Relaxed structures from a DFT study of Y on Al's site in AlP (F-43m)

They can include metastable forms and reference structures, such as a clean host or a free molecule. Learned potentials proposed many of the starting structures, and made any amorphous part.

A periodic cell (Al26P27Y), relaxed in r2SCAN:
54
Lattice="-8.2175 0 8.2175 0 8.2175 8.2175 -8.2175 8.2175 0" pbc="T T T"
Al -5.481 2.757 2.737
Al -2.784 0.017 2.779
Al -8.229 5.435 2.793
P -4.113 4.136 4.104
P -6.857 6.863 4.102
P -9.594 9.605 4.107
Al -5.438 0.017 5.434
Al -8.213 2.753 5.477
Al -2.743 2.758 5.473
Al -10.953 5.475 5.481
Al -5.485 5.497 5.478
Al -8.225 8.229 5.476
P -6.847 4.128 6.846
P -9.591 6.859 6.843
P -12.326 9.604 6.84
P -6.851 9.599 6.846
P -9.588 12.347 6.847
P -4.113 6.861 6.851
Al -10.96 2.753 8.224
Al -5.465 2.766 8.21
Al -13.641 5.435 8.208
Al -2.794 5.441 8.218
Al -8.219 5.491 8.217
Al -10.957 8.229 8.211
Al -5.482 8.228 8.221
Al -8.221 10.965 8.215
Y -8.186 16.285 8.25
P -9.589 4.127 9.588
P -12.331 6.864 9.579
P -6.846 6.857 9.589
P -9.588 9.599 9.585
P -4.114 9.603 9.59
P -12.34 12.312 9.59
P -6.855 12.348 9.581
P -14.945 9.727 9.705
P -9.785 14.891 9.776
Al -8.223 2.766 10.969
Al -10.956 5.497 10.951
Al -5.481 5.477 10.954
Al -13.668 8.235 10.984
Al -8.213 8.227 10.954
Al -10.958 10.956 10.961
P -9.583 6.862 12.324
P -12.316 9.59 12.336
P -6.845 9.604 12.322
P -15.062 12.312 12.313
P -9.588 12.304 12.349
P -12.325 15.063 12.327
Al -8.215 5.44 13.642
Al -10.967 8.228 13.687
Al -13.692 10.955 13.694
P -14.874 14.891 14.869
P -9.674 9.693 14.981
P -12.304 12.304 15.063

A periodic cell (Al26P27Y, charge +2), relaxed in r2SCAN:
54
Lattice="-8.2175 0 8.2175 0 8.2175 8.2175 -8.2175 8.2175 0" pbc="T T T"
Al -5.512 2.945 2.706
Al -5.48 8.206 2.736
Al -8.217 10.864 2.655
Al -2.879 0.285 2.876
Al -8.277 5.473 2.948
P -4.108 4.229 4.11
P -6.874 6.897 4.163
P -9.596 9.701 4.2
Al -5.342 0.292 5.344
Al -2.703 2.946 5.514
Al -10.897 5.437 5.54
Al -5.516 5.504 5.516
Al -2.735 8.206 5.483
Al -8.237 8.266 5.524
P -12.232 9.702 6.845
P -6.859 4.085 6.861
P -9.572 6.862 6.864
P -4.165 6.899 6.872
P -6.876 9.664 6.873
P -9.517 12.59 6.916
Al -13.486 5.47 8.158
Al -8.217 5.458 8.218
Al -10.909 8.266 8.202
Al -5.527 8.267 8.234
Al -13.775 10.87 8.22
Al -2.654 10.864 8.219
Al -8.218 11.068 8.217
Y -8.212 15.537 8.22
Al -2.946 5.478 8.278
P -15.127 9.42 9.52
P -6.915 12.586 9.52
P -9.576 4.085 9.577
P -12.271 6.895 9.561
P -6.864 6.862 9.572
P -9.559 9.665 9.561
P -4.203 9.701 9.592
P -12.409 12.221 9.609
P -10.065 14.901 10.067
Al -5.539 5.439 10.896
Al -10.918 5.503 10.921
Al -8.199 8.266 10.911
Al -10.973 10.923 10.976
P -6.843 9.703 12.234
P -15.046 12.217 12.239
P -9.56 6.897 12.272
P -12.326 9.546 12.327
P -12.33 14.959 12.331
P -9.606 12.219 12.412
Al -8.153 5.475 13.487
Al -13.678 10.923 13.678
Al -8.219 10.867 13.782
P -14.581 14.9 14.584
P -12.24 12.216 15.046
P -9.52 9.416 15.133

A periodic cell (Al26P27Y, charge -2), relaxed in r2SCAN:
54
Lattice="-8.2175 0 8.2175 0 8.2175 8.2175 -8.2175 8.2175 0" pbc="T T T"
Al -5.455 5.449 0.011
Y -8.165 8.169 0.05
Al -8.202 5.444 2.774
Al -10.96 8.225 2.756
Al -5.465 8.223 2.76
P -4.108 4.119 4.111
P -6.849 6.868 4.107
P -9.578 9.6 4.11
Al -5.468 0.006 5.467
Al -8.205 2.766 5.487
Al -0.011 5.442 5.452
Al -10.93 5.49 5.507
Al -5.483 5.497 5.485
Al -8.205 8.228 5.491
Al -10.946 10.947 5.488
P -6.831 4.14 6.845
P -6.832 9.617 6.836
P -9.572 6.881 6.868
P -4.101 6.862 6.857
P -12.33 9.596 6.859
P -9.583 12.328 6.854
Al -10.941 2.765 8.228
Al -5.461 2.779 8.218
Al -8.211 5.485 8.224
Al -10.94 8.229 8.236
Al -5.483 8.23 8.21
Al -8.215 10.947 8.22
Al -10.969 13.665 8.211
P -9.589 4.141 9.604
P -12.33 6.866 9.587
P -6.848 6.88 9.581
P -9.593 9.617 9.608
P -4.099 9.602 9.585
P -12.331 12.34 9.594
P -6.85 12.335 9.583
P -14.919 9.766 9.74
P -9.726 14.901 9.739
Al -5.487 5.49 10.945
Al -8.222 2.78 10.98
Al -10.946 5.497 10.956
Al -8.221 8.227 10.954
Al -10.947 10.975 10.982
Al -5.489 10.951 10.951
P -9.578 6.862 12.333
P -12.307 9.582 12.347
P -6.85 9.603 12.332
P -15.057 12.348 12.31
P -12.319 15.079 12.334
P -9.575 12.341 12.367
Al -10.934 8.217 13.711
Al -13.684 10.977 13.692
P -14.922 14.899 14.914
P -9.672 9.715 14.975
P -12.295 12.335 15.079

A periodic cell (Al26P27Y, charge -1, atomic moments summing to 0.2 μB), relaxed in r2SCAN:
54
Lattice="-8.2175 0 8.2175 0 8.2175 8.2175 -8.2175 8.2175 0" pbc="T T T"
Al -5.472 8.223 2.75
Al -2.771 0.021 2.768
Al -8.219 5.439 2.784
P -4.113 4.126 4.105
P -6.858 6.864 4.102
P -9.587 9.603 4.108
Al -5.452 0.021 5.443
Al -8.216 2.749 5.484
Al -2.736 2.746 5.48
Al -10.945 5.481 5.491
Al -5.49 5.497 5.479
Al -8.216 8.227 5.482
P -6.844 4.13 6.838
P -4.11 6.86 6.849
P -12.328 9.601 6.849
P -6.848 9.606 6.842
P -9.586 12.343 6.849
P -9.583 6.867 6.854
Al -10.948 2.75 8.22
Al -5.476 2.766 8.209
Al -13.658 5.442 8.215
Al -2.781 5.443 8.212
Al -8.217 5.482 8.217
Al -10.949 8.227 8.221
Al -5.487 8.227 8.212
Al -8.219 10.96 8.216
Y -8.175 16.282 8.259
P -9.595 4.129 9.593
P -12.332 6.863 9.578
P -6.852 6.867 9.579
P -9.589 9.606 9.589
P -4.113 9.603 9.582
P -12.345 12.317 9.588
P -6.856 12.347 9.579
P -14.955 9.728 9.699
P -9.774 14.889 9.769
Al -10.953 5.497 10.949
Al -5.489 5.482 10.944
Al -5.49 10.966 10.947
Al -8.225 2.766 10.964
Al -8.221 8.226 10.951
Al -10.956 10.959 10.965
P -9.585 6.86 12.325
P -12.319 9.58 12.334
P -6.853 9.605 12.321
P -15.063 12.322 12.302
P -12.326 15.07 12.326
P -9.589 12.314 12.359
Al -8.223 5.441 13.649
Al -10.95 8.222 13.698
Al -13.694 10.96 13.69
P -14.888 14.89 14.874
P -9.658 9.678 14.994
P -12.298 12.311 15.065

A periodic cell (Al26P27Y, charge +1, atomic moments summing to 0.6 μB), relaxed in r2SCAN:
54
Lattice="-8.2175 0 8.2175 0 8.2175 8.2175 -8.2175 8.2175 0" pbc="T T T"
Al -5.494 2.842 2.725
Al -2.829 0.148 2.826
Al -8.243 5.437 2.873
P -4.109 4.175 4.107
P -6.868 6.88 4.128
P -9.591 9.656 4.144
Al -5.39 0.148 5.391
Al -8.213 2.703 5.529
Al -2.725 2.841 5.491
Al -10.934 5.481 5.501
Al -5.497 5.5 5.491
Al -2.741 8.217 5.479
Al -8.23 8.254 5.495
P -12.287 9.657 6.844
P -6.857 4.122 6.854
P -9.584 6.874 6.851
P -4.138 6.877 6.861
P -6.858 9.634 6.853
P -9.559 12.448 6.875
Al -10.909 2.705 8.224
Al -5.517 2.72 8.211
Al -13.563 5.438 8.195
Al -2.871 5.443 8.234
Al -8.218 5.493 8.217
Al -10.938 8.254 8.206
Al -5.499 8.253 8.225
Al -8.221 11.005 8.214
Y -8.187 15.882 8.249
P -9.581 4.122 9.578
P -12.305 6.879 9.568
P -6.852 6.874 9.582
P -15.051 9.572 9.597
P -9.58 9.633 9.579
P -4.152 9.654 9.59
P -12.384 12.272 9.607
P -6.881 12.448 9.555
P -9.94 14.858 9.935
Al -8.221 2.718 10.915
Al -10.942 5.501 10.938
Al -5.501 5.484 10.934
Al -8.209 8.251 10.937
Al -13.685 8.224 10.966
Al -10.969 10.945 10.972
P -9.573 6.877 12.3
P -12.321 9.568 12.331
P -6.846 9.653 12.285
P -15.046 12.271 12.267
P -12.326 15.051 12.327
P -9.604 12.263 12.393
Al -8.198 5.444 13.564
Al -13.681 10.945 13.682
P -14.717 14.859 14.715
P -12.262 12.264 15.049
P -9.581 9.542 15.076

A periodic cell (Al63P64Y), relaxed in r2SCAN:
128
Lattice="-10.9567 0 10.9567 0 10.9567 10.9567 -10.9567 10.9567 0" pbc="T T T"
Al -5.472 5.466 0.01
Al -5.478 2.735 2.743
Al -2.738 5.476 2.742
Al -5.477 8.214 2.739
Al -10.954 13.729 2.779
P -4.11 4.109 4.111
P -6.849 6.847 4.108
P -9.588 9.583 4.106
P -12.327 12.323 4.11
Al -8.214 2.735 5.48
Al -10.947 5.466 5.485
Al -5.478 5.479 5.479
Al -0.007 5.469 5.477
Al -13.694 8.206 5.488
Al -8.219 8.214 5.479
Al -2.736 8.214 5.48
Al -10.958 10.95 5.478
Al -5.475 10.944 5.482
Al -16.434 10.956 5.48
Al -13.697 13.693 5.48
Al -8.216 13.687 5.486
P -6.846 4.109 6.848
P -9.59 12.318 6.85
P -9.583 6.846 6.851
P -4.107 6.848 6.85
P -12.325 9.583 6.851
P -6.849 9.58 6.851
P -15.063 12.326 6.85
P -12.33 15.06 6.851
Al -13.693 5.474 8.221
Al -8.216 5.476 8.219
Al -16.426 8.206 8.219
Al -10.955 8.212 8.22
Al -5.478 8.214 8.22
Al -13.695 10.952 8.219
Al -8.217 10.951 8.22
Al -2.772 10.957 8.186
Al -16.434 13.693 8.216
Al -10.956 13.69 8.219
Al -5.481 13.685 8.222
Al -13.695 16.432 8.219
Al -8.215 16.419 8.219
Al -10.949 19.121 8.171
P -9.584 4.106 9.588
P -12.323 6.843 9.591
P -6.848 6.847 9.586
P -15.063 9.583 9.589
P -9.587 9.584 9.59
P -4.105 9.581 9.591
P -17.803 12.323 9.586
P -12.326 12.323 9.588
P -6.847 12.318 9.594
P -15.062 15.06 9.584
P -9.589 15.06 9.592
P -12.325 17.805 9.589
Al -10.954 5.473 10.96
Al -5.48 5.469 10.95
Al -13.693 8.212 10.959
Al -8.217 8.213 10.959
Al -16.435 10.95 10.955
Al -5.476 10.948 10.962
Al -10.956 10.953 10.958
Al -19.135 13.729 10.96
Al -13.695 13.69 10.957
Al -8.216 13.691 10.959
Al -2.772 13.725 10.958
Al -10.956 16.433 10.958
Al -13.743 19.121 10.964
Y -10.946 21.851 10.968
P -12.326 4.106 12.33
P -15.062 6.846 12.331
P -9.586 6.844 12.328
P -17.807 9.583 12.326
P -12.324 9.584 12.327
P -6.847 9.581 12.33
P -15.064 12.318 12.323
P -9.586 12.323 12.328
P -4.109 12.322 12.331
P -17.781 15.079 12.333
P -12.322 15.06 12.324
P -6.849 15.059 12.333
P -15.091 17.769 12.334
P -9.587 17.806 12.327
P -20.4 12.471 12.469
P -12.495 20.376 12.496
Al -10.955 8.213 13.697
Al -19.134 10.96 13.736
Al -13.693 10.951 13.697
Al -8.217 10.951 13.697
Al -16.427 13.687 13.698
Al -10.955 13.691 13.698
Al -19.172 16.432 13.698
Al -13.695 16.419 13.699
Al -8.218 16.433 13.696
Al -10.964 19.121 13.746
Al -16.44 19.163 13.7
Al -13.742 21.907 13.745
P -12.328 6.847 15.065
P -15.062 9.58 15.065
P -9.584 9.581 15.067
P -17.779 12.325 15.091
P -12.32 12.318 15.067
P -6.849 12.325 15.066
P -20.537 15.079 15.089
P -15.063 15.056 15.068
P -9.581 15.059 15.065
P -17.801 17.794 15.069
P -12.33 17.768 15.096
P -15.088 20.529 15.093
Al -10.952 10.948 16.438
Al -13.692 13.685 16.433
Al -16.432 16.422 16.438
Al -19.171 19.163 16.431
P -12.323 9.582 17.809
P -15.083 12.324 17.788
P -9.583 12.322 17.806
P -17.802 15.056 17.808
P -12.329 15.076 17.788
P -20.536 17.769 17.779
P -15.064 17.794 17.807
P -17.777 20.529 17.782
Al -10.956 13.724 19.142
Al -19.125 21.907 19.129
P -12.458 12.46 20.414
P -20.374 20.375 20.375
P -15.082 15.076 20.541
P -17.774 17.767 20.54
Al -19.124 19.121 21.907

A periodic cell (Al26P27Y), relaxed in HSE06:
54
Lattice="-8.2175 0 8.2175 0 8.2175 8.2175 -8.2175 8.2175 0" pbc="T T T"
Al -5.484 2.756 2.735
Al -2.778 0.016 2.773
Al -8.228 5.439 2.79
P -4.111 4.125 4.106
P -6.854 6.863 4.102
P -9.592 9.602 4.105
Al -5.443 0.016 5.44
Al -8.215 2.751 5.477
Al -2.739 2.755 5.477
Al -10.953 5.479 5.483
Al -5.481 5.493 5.476
Al -8.224 8.227 5.476
Al -5.479 10.953 5.482
P -6.846 4.125 6.843
P -9.587 6.858 6.848
P -4.108 6.86 6.848
P -12.328 9.603 6.842
P -9.587 12.35 6.848
P -6.854 9.593 6.851
Al -10.959 2.751 8.222
Al -5.467 2.764 8.211
Al -13.645 5.439 8.207
Al -2.791 5.442 8.221
Al -8.217 5.485 8.218
Al -10.959 8.227 8.211
Al -5.478 8.225 8.221
Al -8.22 10.967 8.214
Y -8.187 16.299 8.246
P -9.591 4.125 9.589
P -12.331 6.862 9.582
P -6.849 6.859 9.587
P -9.583 9.593 9.58
P -4.114 9.603 9.589
P -12.341 12.312 9.591
P -6.855 12.351 9.58
P -14.958 9.717 9.693
P -9.764 14.908 9.757
Al -8.222 2.763 10.966
Al -10.958 5.493 10.955
Al -5.482 5.48 10.953
Al -13.672 8.237 10.979
Al -8.215 8.225 10.957
Al -10.953 10.952 10.957
P -9.586 6.86 12.329
P -12.32 9.593 12.333
P -6.846 9.602 12.324
P -15.062 12.312 12.311
P -9.589 12.307 12.348
P -12.326 15.069 12.326
Al -8.212 5.442 13.645
Al -10.967 8.234 13.686
P -14.894 14.909 14.89
P -9.667 9.686 14.988
P -12.304 12.306 15.065

A periodic cell (Al26P27Y, charge +1, net moment 1 μB), relaxed in HSE06:
54
Lattice="-8.2175 0 8.2175 0 8.2175 8.2175 -8.2175 8.2175 0" pbc="T T T"
Al -5.497 2.839 2.726
Al -2.835 0.158 2.832
Al -8.236 5.442 2.869
P -4.113 4.173 4.111
P -6.859 6.885 4.124
P -9.586 9.655 4.151
Al -5.389 0.159 5.39
Al -8.222 2.71 5.527
Al -2.725 2.839 5.495
Al -10.935 5.481 5.506
Al -5.497 5.504 5.494
Al -8.229 8.245 5.498
Al -5.474 10.945 5.475
P -6.855 4.117 6.852
P -9.583 6.867 6.858
P -4.129 6.885 6.855
P -6.862 9.623 6.859
P -12.286 9.658 6.853
P -9.561 12.44 6.879
Al -10.915 2.712 8.221
Al -5.517 2.722 8.218
Al -13.571 5.441 8.206
Al -2.865 5.449 8.232
Al -8.219 5.482 8.22
Al -10.942 8.246 8.211
Al -5.499 8.244 8.227
Al -8.221 11.001 8.217
Y -8.198 15.901 8.239
P -9.587 4.118 9.585
P -12.313 6.885 9.581
P -6.859 6.867 9.582
P -15.067 9.575 9.586
P -9.579 9.624 9.578
P -4.156 9.656 9.584
P -12.378 12.279 9.607
P -6.883 12.439 9.558
P -9.939 14.87 9.939
Al -8.22 2.72 10.92
Al -10.945 5.502 10.944
Al -5.504 5.484 10.935
Al -8.212 8.245 10.942
Al -13.692 8.243 10.964
Al -10.964 10.945 10.967
P -9.583 6.884 12.311
P -12.325 9.581 12.333
P -6.855 9.656 12.286
P -15.05 12.277 12.276
P -12.328 15.048 12.33
P -9.605 12.274 12.385
Al -8.206 5.447 13.574
Al -10.955 8.24 13.702
P -14.716 14.867 14.717
P -9.574 9.552 15.088
P -12.273 12.273 15.052

A periodic cell (Al26P27Y, charge +2), relaxed in HSE06:
54
Lattice="-8.2175 0 8.2175 0 8.2175 8.2175 -8.2175 8.2175 0" pbc="T T T"
Al -8.215 10.857 2.647
Al -5.519 2.952 2.699
Al -2.885 0.318 2.881
Al -8.278 5.471 2.947
P -4.108 4.221 4.109
P -6.866 6.899 4.153
P -9.585 9.708 4.209
Al -5.336 0.324 5.339
Al -2.695 2.953 5.521
Al -10.891 5.425 5.545
Al -5.514 5.502 5.514
Al -8.231 8.258 5.523
Al -5.46 10.922 5.46
P -6.859 4.085 6.858
P -9.572 6.858 6.864
P -4.156 6.901 6.864
P -12.222 9.712 6.854
P -6.874 9.66 6.87
P -9.51 12.591 6.923
Al -13.488 5.471 8.159
Al -8.217 5.455 8.218
Al -10.91 8.259 8.207
Al -5.526 8.259 8.229
Al -13.786 10.862 8.221
Al -2.645 10.857 8.216
Al -8.217 11.061 8.217
Y -8.211 15.531 8.221
Al -2.944 5.478 8.279
P -15.148 9.406 9.5
P -6.922 12.587 9.512
P -9.577 4.083 9.577
P -12.279 6.899 9.57
P -6.863 6.859 9.572
P -9.562 9.661 9.563
P -4.213 9.71 9.582
P -12.41 12.216 9.6
P -10.084 14.917 10.088
Al -5.543 5.427 10.892
Al -10.919 5.501 10.922
Al -13.707 8.222 10.944
Al -8.205 8.259 10.91
Al -10.973 10.923 10.976
P -6.852 9.71 12.225
P -15.054 12.213 12.24
P -9.569 6.901 12.28
P -12.325 9.544 12.327
P -12.33 14.948 12.331
P -9.598 12.213 12.414
Al -8.154 5.475 13.488
Al -10.942 8.223 13.711
Al -8.221 10.856 13.792
P -14.56 14.914 14.563
P -12.241 12.212 15.054
P -9.499 9.401 15.157

A periodic cell (Al26P27Y, charge -2), relaxed in HSE06:
54
Lattice="-8.2175 0 8.2175 0 8.2175 8.2175 -8.2175 8.2175 0" pbc="T T T"
Al -5.459 5.452 0.013
Y -8.171 8.179 0.043
Al -8.202 5.448 2.772
Al -10.965 8.224 2.763
Al -5.466 8.216 2.761
P -4.107 4.119 4.112
P -6.849 6.865 4.112
P -9.577 9.601 4.111
Al -5.462 0.006 5.463
Al -8.208 2.768 5.481
Al -10.93 5.484 5.504
Al -5.484 5.497 5.489
Al -8.205 8.23 5.493
Al -10.943 10.948 5.49
Al -8.224 13.666 5.457
P -6.831 4.134 6.843
P -6.831 9.617 6.838
P -9.573 6.876 6.866
P -4.101 6.86 6.858
P -12.33 9.598 6.859
P -9.582 12.331 6.854
Al -10.946 2.768 8.223
Al -5.463 2.779 8.224
Al -8.211 5.481 8.224
Al -10.938 8.231 8.234
Al -5.484 8.23 8.213
Al -8.213 10.95 8.222
Al -10.965 13.671 8.215
P -9.59 4.135 9.604
P -12.326 6.864 9.586
P -6.848 6.875 9.582
P -9.592 9.616 9.608
P -4.097 9.6 9.585
P -12.33 12.34 9.591
P -6.848 12.333 9.586
P -14.909 9.768 9.752
P -9.737 14.899 9.754
Al -5.488 5.486 10.947
Al -8.216 2.782 10.981
Al -10.943 5.497 10.954
Al -8.219 8.228 10.956
Al -5.487 10.949 10.95
Al -10.948 10.976 10.979
P -9.578 6.86 12.331
P -12.31 9.582 12.342
P -6.847 9.603 12.332
P -15.059 12.346 12.314
P -12.318 15.075 12.334
P -9.575 12.341 12.36
Al -10.94 8.215 13.704
Al -13.684 10.976 13.693
P -14.907 14.897 14.905
P -9.69 9.725 14.957
P -12.301 12.337 15.079

A periodic cell (Al26P27Y, charge -1, net moment 1 μB), relaxed in HSE06:
54
Lattice="-8.2175 0 8.2175 0 8.2175 8.2175 -8.2175 8.2175 0" pbc="T T T"
Al -2.773 0.013 2.77
Al -8.216 5.444 2.78
Al -5.47 8.216 2.752
P -4.114 4.123 4.104
P -6.858 6.863 4.11
P -9.589 9.601 4.107
Al -5.45 0.013 5.443
Al -2.736 2.747 5.48
Al -8.218 2.753 5.479
Al -10.948 5.474 5.487
Al -5.49 5.494 5.48
Al -8.218 8.229 5.485
P -6.844 4.125 6.84
P -9.587 6.862 6.85
P -12.329 9.601 6.846
P -6.841 9.608 6.838
P -4.114 6.858 6.85
P -9.585 12.34 6.851
Al -10.954 2.754 8.216
Al -5.47 2.767 8.215
Al -13.662 5.447 8.218
Al -2.778 5.447 8.213
Al -8.218 5.482 8.217
Al -10.949 8.228 8.218
Al -5.487 8.227 8.215
Al -8.218 10.954 8.216
Y -8.179 16.31 8.256
P -9.594 4.125 9.592
P -12.327 6.861 9.577
P -6.85 6.861 9.583
P -9.596 9.607 9.594
P -4.11 9.602 9.584
P -12.34 12.321 9.585
P -6.856 12.341 9.578
P -14.94 9.736 9.716
P -9.773 14.889 9.771
Al -10.953 5.494 10.948
Al -5.486 5.477 10.948
Al -8.218 8.228 10.95
Al -5.49 10.963 10.947
Al -8.221 2.769 10.969
Al -10.962 10.963 10.97
P -9.584 6.859 12.32
P -12.321 9.575 12.331
P -6.85 9.602 12.324
P -15.065 12.324 12.309
P -12.326 15.068 12.327
P -9.584 12.318 12.351
Al -8.223 5.445 13.651
Al -10.957 8.216 13.691
Al -13.687 10.963 13.686
P -14.887 14.889 14.873
P -9.678 9.69 14.973
P -12.306 12.317 15.07

A periodic cell (Al26P27Y), relaxed in DD-RSH-CAM:
54
Lattice="-8.2175 0 8.2175 0 8.2175 8.2175 -8.2175 8.2175 0" pbc="T T T"
Al -5.484 2.755 2.735
Al -2.778 0.016 2.773
Al -8.228 5.439 2.79
P -4.111 4.125 4.106
P -6.854 6.863 4.102
P -9.592 9.602 4.105
Al -5.443 0.016 5.44
Al -8.215 2.75 5.477
Al -2.738 2.754 5.477
Al -10.953 5.479 5.483
Al -5.481 5.493 5.476
Al -8.224 8.227 5.476
Al -5.479 10.953 5.482
P -6.846 4.125 6.843
P -9.587 6.858 6.848
P -4.108 6.86 6.848
P -12.328 9.604 6.842
P -9.587 12.35 6.848
P -6.854 9.593 6.851
Al -10.959 2.751 8.222
Al -5.467 2.763 8.211
Al -13.645 5.439 8.208
Al -2.791 5.442 8.221
Al -8.217 5.485 8.218
Al -10.959 8.227 8.211
Al -5.478 8.224 8.221
Al -8.22 10.967 8.214
Y -8.187 16.298 8.246
P -9.591 4.126 9.589
P -12.331 6.862 9.582
P -6.849 6.859 9.587
P -9.583 9.593 9.58
P -4.114 9.604 9.589
P -12.341 12.312 9.59
P -6.855 12.351 9.58
P -14.959 9.716 9.691
P -9.764 14.909 9.757
Al -8.222 2.763 10.966
Al -10.958 5.493 10.955
Al -5.482 5.48 10.953
Al -13.672 8.237 10.979
Al -8.215 8.225 10.957
Al -10.953 10.952 10.957
P -9.586 6.86 12.329
P -12.32 9.592 12.333
P -6.846 9.602 12.324
P -15.063 12.312 12.311
P -9.588 12.307 12.349
P -12.326 15.07 12.326
Al -8.212 5.442 13.646
Al -10.966 8.235 13.686
P -14.895 14.91 14.89
P -9.665 9.685 14.989
P -12.304 12.306 15.065

A periodic cell (Al26P27Y, charge +1, net moment 1 μB), relaxed in DD-RSH-CAM:
54
Lattice="-8.2175 0 8.2175 0 8.2175 8.2175 -8.2175 8.2175 0" pbc="T T T"
Al -5.496 2.838 2.726
Al -2.835 0.158 2.832
Al -8.235 5.442 2.868
P -4.113 4.173 4.111
P -6.859 6.886 4.124
P -9.586 9.656 4.151
Al -5.389 0.16 5.389
Al -8.222 2.71 5.527
Al -2.725 2.839 5.494
Al -10.935 5.482 5.505
Al -5.497 5.503 5.494
Al -8.23 8.244 5.498
Al -5.474 10.945 5.475
P -6.855 4.117 6.852
P -9.583 6.867 6.858
P -4.129 6.886 6.854
P -6.861 9.623 6.859
P -12.286 9.658 6.854
P -9.56 12.44 6.879
Al -10.915 2.712 8.22
Al -5.517 2.722 8.218
Al -13.571 5.442 8.207
Al -2.864 5.449 8.231
Al -8.219 5.481 8.22
Al -10.941 8.246 8.211
Al -5.499 8.243 8.227
Al -8.221 11.001 8.217
Y -8.198 15.898 8.239
P -9.587 4.118 9.585
P -12.313 6.886 9.582
P -6.859 6.867 9.582
P -15.069 9.574 9.584
P -9.579 9.624 9.579
P -4.156 9.657 9.583
P -12.378 12.279 9.607
P -6.883 12.438 9.558
P -9.94 14.87 9.939
Al -8.22 2.72 10.92
Al -10.945 5.502 10.944
Al -5.503 5.484 10.936
Al -8.212 8.245 10.942
Al -13.693 8.243 10.963
Al -10.964 10.945 10.967
P -9.584 6.885 12.311
P -12.325 9.581 12.333
P -6.856 9.657 12.286
P -15.05 12.278 12.276
P -12.328 15.049 12.33
P -9.605 12.274 12.385
Al -8.207 5.447 13.574
Al -10.955 8.241 13.703
P -14.715 14.867 14.716
P -9.572 9.551 15.09
P -12.273 12.274 15.052

A periodic cell (Al26P27Y, charge +2), relaxed in DD-RSH-CAM:
54
Lattice="-8.2175 0 8.2175 0 8.2175 8.2175 -8.2175 8.2175 0" pbc="T T T"
Al -8.215 10.857 2.646
Al -5.519 2.951 2.699
Al -2.885 0.318 2.881
Al -8.277 5.472 2.947
P -4.108 4.221 4.109
P -6.866 6.9 4.153
P -9.585 9.708 4.21
Al -5.335 0.324 5.339
Al -2.695 2.953 5.521
Al -10.892 5.427 5.545
Al -5.514 5.502 5.514
Al -8.231 8.257 5.524
Al -5.461 10.922 5.46
P -6.859 4.085 6.858
P -9.572 6.859 6.864
P -4.156 6.902 6.864
P -12.222 9.713 6.855
P -6.874 9.66 6.87
P -9.51 12.591 6.924
Al -13.488 5.471 8.159
Al -8.217 5.454 8.218
Al -10.91 8.258 8.207
Al -5.526 8.259 8.229
Al -13.786 10.862 8.221
Al -2.645 10.857 8.216
Al -8.217 11.06 8.217
Y -8.211 15.527 8.221
Al -2.943 5.478 8.278
P -15.15 9.404 9.498
P -6.923 12.587 9.512
P -9.577 4.083 9.577
P -12.279 6.899 9.57
P -6.864 6.859 9.571
P -9.563 9.662 9.563
P -4.213 9.71 9.581
P -12.41 12.216 9.6
P -10.084 14.916 10.088
Al -5.543 5.428 10.892
Al -10.92 5.501 10.923
Al -13.707 8.223 10.944
Al -8.204 8.259 10.91
Al -10.973 10.923 10.976
P -6.853 9.71 12.224
P -15.054 12.213 12.239
P -9.57 6.902 12.28
P -12.325 9.544 12.327
P -12.33 14.948 12.331
P -9.598 12.213 12.414
Al -8.155 5.476 13.488
Al -10.942 8.224 13.712
Al -8.22 10.856 13.792
P -14.56 14.913 14.563
P -12.24 12.212 15.054
P -9.497 9.4 15.159

A periodic cell (Al26P27Y, charge -2), relaxed in DD-RSH-CAM:
54
Lattice="-8.2175 0 8.2175 0 8.2175 8.2175 -8.2175 8.2175 0" pbc="T T T"
Al -5.458 5.451 0.012
Y -8.171 8.177 0.043
Al -8.202 5.447 2.773
Al -10.965 8.224 2.763
Al -5.466 8.218 2.761
P -4.107 4.119 4.112
P -6.849 6.865 4.111
P -9.577 9.602 4.111
Al -5.462 0.006 5.463
Al -8.208 2.768 5.481
Al -10.93 5.484 5.505
Al -5.484 5.497 5.489
Al -8.205 8.23 5.493
Al -10.943 10.948 5.489
Al -8.223 13.665 5.456
P -6.832 4.135 6.844
P -6.832 9.617 6.839
P -9.573 6.877 6.866
P -4.1 6.861 6.857
P -12.329 9.598 6.859
P -9.582 12.332 6.854
Al -10.947 2.768 8.224
Al -5.463 2.778 8.223
Al -8.211 5.482 8.224
Al -10.938 8.23 8.234
Al -5.484 8.23 8.213
Al -8.213 10.95 8.222
Al -10.966 13.67 8.215
P -9.59 4.135 9.604
P -12.327 6.864 9.586
P -6.848 6.876 9.582
P -9.592 9.616 9.607
P -4.098 9.6 9.585
P -12.33 12.34 9.592
P -6.848 12.334 9.586
P -14.91 9.768 9.75
P -9.736 14.899 9.753
Al -5.488 5.487 10.946
Al -8.217 2.781 10.981
Al -10.943 5.497 10.954
Al -8.219 8.228 10.956
Al -5.486 10.949 10.951
Al -10.948 10.975 10.979
P -9.578 6.86 12.332
P -12.31 9.582 12.342
P -6.848 9.604 12.332
P -15.059 12.346 12.313
P -12.318 15.075 12.334
P -9.575 12.341 12.361
Al -10.94 8.216 13.704
Al -13.684 10.976 13.693
P -14.908 14.898 14.906
P -9.688 9.725 14.959
P -12.3 12.337 15.079
